Sr2CrF6 (Cmce)

This crystal was modelled from Sr2CuF6 (Cmce) by replacing Cu by Cr.

Method
The geometry is from PBEsol (GPAW, 600 eV cutoff) under symmetry constraints. Single-point runs followed with G0W0@r2SCAN (VASP). Values from the machine-learned potential SevenNet-0 follow a separate relaxation.

Computing times, on virtual CPUs of a shared Intel Xeon server
Method | k-points | One run
PBEsol (GPAW) | 4×4×4 | 3.2 min on 8 CPUs
HSE06 (VASP) | 2×2×2 | not given
G0W0@r2SCAN (VASP) | 2×2×2 | not given
SevenNet-0 | n/a | under 1 s on 1 CPU
PBEsol+DMFT (w2dynamics) | 6×6×6 | not given
One run is the wall time to compute the 18-atom cell from scratch, at fixed geometry with those k-points, plus any analysis of its bands, orbitals and charges, which differs between methods. DMFT's k-points and times are for primitive cells, which can have fewer atoms, and one run covers its bands and all the iterations of its loop.

The G0W0@r2SCAN gap is rough, as its basis and k-mesh aren't fully converged. Bulk Sr2CrF6 was computed with parallel spins. At its relaxed geometry under PBEsol, one antiparallel start ends within 15 meV per magnetic atom, so the true order is left open.

Structure
The crystal is orthorhombic (Cmce). Its primitive cell in fractional coordinates:
a, b, c = 8.765, 8.765, 5.717 Å; α, β, γ = 90°, 90°, 38.1°
F 0.9933 0.5067 0.25
F 0.0067 0.4933 0.75
F 0.5067 0.9933 0.75
F 0.4933 0.0067 0.25
F 0.9116 0.2538 0.1717
F 0.0884 0.7462 0.8283
F 0.5884 0.2462 0.6717
F 0.4116 0.7538 0.3283
F 0.2538 0.9116 0.8283
F 0.7462 0.0884 0.1717
F 0.2462 0.5884 0.3283
F 0.7538 0.4116 0.6717
Cr 0 0 0
Cr 0.5 0.5 0.5
Sr 0.3368 0.3368 0
Sr 0.6632 0.6632 0
Sr 0.1632 0.1632 0.5
Sr 0.8368 0.8368 0.5

Properties
Property | Method and value
Band gap (eV) | PBEsol gives 1.90, G0W0@r2SCAN gives 5.50
Formation energy (eV/atom) | PBEsol gives −3.349
Spin moment per atom (μB) | PBEsol gives 0.44
Volume per atom (Å³) | PBEsol gives 15.06, SevenNet-0 gives 15.76
Bulk modulus (GPa) | SevenNet-0 gives 54

In PBEsol the valence edge is mainly Cr d. Dynamical mean-field theory (PBEsol+DMFT in w2dynamics; U = 5.7 eV and J = 0.7 eV on Cr d; a static U of 12 eV on F p) describes the paramagnet at 600 K. Such results depend on U and J. The paramagnet is an insulator, but the Monte Carlo doesn't settle the size of its gap. It has unscreened d moments of up to 3.9 μB.

Stability
At 0 K, SevenNet-0 finds no imaginary vibration in a supercell of 36 atoms.